Computed properties of CsCdF2I (Pmmm)

CsCdF2I was modelled from CsPbCl2I (Pm; itself made from CsPbI2Br by substitution) by replacing Cl by F, then replacing Pb by Cd.

We optimised the atoms and lattice with plane-wave PBE in GPAW, keeping the symmetry. We then ran the hybrid HSE06@PBE (GPAW) and TPSS (VASP) on the result. For comparison we relaxed it with the machine-learned potential PET-MAD-S 1.6.

Computing times, on virtual CPUs of a shared server
Method | k-points | One run
PBE (GPAW) | 6×2×6 | 2.8 min on 4 CPUs
TPSS (VASP) | 6×2×6 | not given
HSE06@PBE (GPAW) | 3×1×3 | 74 s on 2 CPUs
PET-MAD-S 1.6 | n/a | 1.3 s on 1 CPU
One run is the wall time to compute the 10-atom cell from scratch, at fixed geometry with those k-points, plus any analysis of its bands, orbitals and charges, which differs between methods.

Spin-orbit coupling is left out of the properties listed below, though the crystal holds I. The formation energy's elemental references include the I2 molecule.

The crystal is orthorhombic (Pmmm). Its primitive cell in POSCAR format:
CsCdF2I
1.0
4.0924 0 0.0777
0 15.29 0
-0.0841 0 4.4319
F I Cs Cd
4 2 2 2
Direct
0.45 0.839 0.5
0.45 0.161 0.5
0.95 0.1254 0
0.95 0.8746 0
0.95 0.6564 0
0.95 0.3436 0
0.45 0.5 0.5
0.95 0 0.5
0.45 0.8051 0
0.45 0.1949 0

Cd has 4 F at 2.28 to 2.31 and 2 I at 3.06 Å.

Property | Method and value
Band gap (eV) | PBE gives 2.17, HSE06@PBE gives 3.12, TPSS gives 2.45
Formation energy (eV/atom) | PBE gives −1.905, PET-MAD-S 1.6 gives −2.165
Volume per atom (Å³) | PBE gives 27.74, PET-MAD-S 1.6 gives 26.57
Bulk modulus (GPa) | PBE gives 31, PET-MAD-S 1.6 gives 36
Harmonic-mean electron mass (m_e) | PBE gives 0.366
Harmonic-mean hole mass (m_e) | PBE gives 0.73
Shear modulus (GPa) | PBE gives 11, PET-MAD-S 1.6 gives 14
Debye temperature from elasticity (K) | PBE gives 165, PET-MAD-S 1.6 gives 185

In PBE the gap is indirect; the valence edge is mainly I p; the conduction edge is mainly Cd s.

At 0 K, PBE finds no imaginary vibration at the zone centre.